Relaxed structures: TaMoS3Se

Biaxial strain was applied to TaMoS3Se in the (0001) plane. Positive strain is tensile. The atoms and the rest of the lattice relaxed, so that the only stress is the imposed one.

TaMoS3Se (P3m1), +1% biaxial strain in the (0001) plane, relaxed in PBE+D3(BJ) (GPAW):
{"group": "P3m1", "cell": {"a": 3.292, "c": 12.099}, "sites": [["Mo", "1c", "2/3", "1/3", 0.2574], ["S", "1b", "1/3", "2/3", 0.3811], ["S", "1c", "2/3", "1/3", 0.618], ["S", "1c", "2/3", "1/3", 0.8777], ["Se", "1b", "1/3", "2/3", 0.1183], ["Ta", "1b", "1/3", "2/3", 0.7476]]}

TaMoS3Se (P3m1), +2% biaxial strain in the (0001) plane, relaxed in PBE+D3(BJ) (GPAW):
{"group": "P3m1", "cell": {"a": 3.324, "c": 12.062}, "sites": [["Mo", "1c", "2/3", "1/3", 0.2575], ["S", "1b", "1/3", "2/3", 0.3806], ["S", "1c", "2/3", "1/3", 0.6184], ["S", "1c", "2/3", "1/3", 0.8771], ["Se", "1b", "1/3", "2/3", 0.1188], ["Ta", "1b", "1/3", "2/3", 0.7476]]}

TaMoS3Se (P3m1), +3% biaxial strain in the (0001) plane, relaxed in PBE+D3(BJ) (GPAW):
{"group": "P3m1", "cell": {"a": 3.357, "c": 12.024}, "sites": [["Mo", "1c", "2/3", "1/3", 0.2576], ["S", "1b", "1/3", "2/3", 0.3801], ["S", "1c", "2/3", "1/3", 0.6189], ["S", "1c", "2/3", "1/3", 0.8766], ["Se", "1b", "1/3", "2/3", 0.1192], ["Ta", "1b", "1/3", "2/3", 0.7476]]}

TaMoS3Se (P3m1), +3% biaxial strain in the (0001) plane, other dimensions held, relaxed in PBE+D3(BJ) (GPAW):
{"group": "P3m1", "cell": {"a": 3.357, "c": 12.134}, "sites": [["Mo", "1c", "2/3", "1/3", 0.2574], ["S", "1b", "1/3", "2/3", 0.3791], ["S", "1c", "2/3", "1/3", 0.62], ["S", "1c", "2/3", "1/3", 0.8757], ["Se", "1b", "1/3", "2/3", 0.1202], ["Ta", "1b", "1/3", "2/3", 0.7477]]}
